Relaxed structures: PtPdSi

One point defect at a time was put into PtPdSi: Si vacancy; Si-on-Pt antisite; Pd-on-Pt antisite. The perfect cell has 24 atoms. Its lattice was held, and the atoms relaxed.

A neutral Si vacancy in PtPdSi (F-43m), 24-atom cell, relaxed in r2SCAN (VASP):
{"group": "F-43m", "cell": {"a": 11.387}, "sites": [["Pd", "16e", 0.121, 0.121, 0.121], ["Pd", "16e", 0.1239, 0.1239, 0.6239], ["Pt", "16e", 0.1258, 0.1258, 0.3742], ["Pt", "16e", 0.1264, 0.1264, 0.8736], ["Si", "4b", 0, 0, 0.5], ["Si", "24g", 0.0005, 0.25, 0.25]]}

A neutral Si vacancy in PtPdSi (F-43m), 24-atom cell, relaxed in PBE (VASP):
{"group": "F-43m", "cell": {"a": 11.465}, "sites": [["Pd", "16e", 0.121, 0.121, 0.621], ["Pd", "16e", 0.1239, 0.1239, 0.1239], ["Pt", "16e", 0.1258, 0.1258, 0.8742], ["Pt", "16e", 0.1263, 0.1263, 0.3737], ["Si", "4a", 0, 0, 0], ["Si", "24g", 0.0004, 0.25, 0.75]]}

A neutral Si-on-Pt antisite in PtPdSi (F-43m), 24-atom cell, relaxed in r2SCAN (VASP):
{"group": "F-43m", "cell": {"a": 11.387}, "sites": [["Pd", "4c", 0.25, 0.25, 0.25], ["Pd", "4d", 0.25, 0.25, 0.75], ["Pd", "24f", 0, 0, 0.2533], ["Pt", "4a", 0, 0, 0], ["Pt", "24g", 0.0011, 0.25, 0.25], ["Si", "4b", 0, 0, 0.5], ["Si", "16e", 0.1242, 0.1242, 0.1242], ["Si", "16e", 0.1267, 0.1267, 0.6267]]}

A neutral Si-on-Pt antisite in PtPdSi (F-43m), 24-atom cell, relaxed in PBE (VASP):
{"group": "F-43m", "cell": {"a": 11.465}, "sites": [["Pd", "4c", 0.25, 0.25, 0.25], ["Pd", "4d", 0.25, 0.25, 0.75], ["Pd", "24f", 0, 0, 0.2533], ["Pt", "4a", 0, 0, 0], ["Pt", "24g", 0.0012, 0.25, 0.25], ["Si", "4b", 0, 0, 0.5], ["Si", "16e", 0.1241, 0.1241, 0.1241], ["Si", "16e", 0.1269, 0.1269, 0.6269]]}

A neutral Pd-on-Pt antisite in PtPdSi (F-43m), 24-atom cell, relaxed in r2SCAN (VASP):
{"group": "F-43m", "cell": {"a": 11.387}, "sites": [["Pd", "4b", 0, 0, 0.5], ["Pd", "4c", 0.25, 0.25, 0.25], ["Pd", "4d", 0.25, 0.25, 0.75], ["Pd", "24f", 0, 0, 0.251], ["Pt", "4a", 0, 0, 0], ["Pt", "24g", 0.0004, 0.25, 0.25], ["Si", "16e", 0.1247, 0.1247, 0.1247], ["Si", "16e", 0.126, 0.126, 0.626]]}

A neutral Pd-on-Pt antisite in PtPdSi (F-43m), 24-atom cell, relaxed in PBE (VASP):
{"group": "F-43m", "cell": {"a": 11.465}, "sites": [["Pd", "4b", 0, 0, 0.5], ["Pd", "4c", 0.25, 0.25, 0.25], ["Pd", "4d", 0.25, 0.25, 0.75], ["Pd", "24f", 0, 0, 0.2509], ["Pt", "4a", 0, 0, 0], ["Pt", "24g", 0.0004, 0.25, 0.25], ["Si", "16e", 0.1247, 0.1247, 0.1247], ["Si", "16e", 0.126, 0.126, 0.626]]}
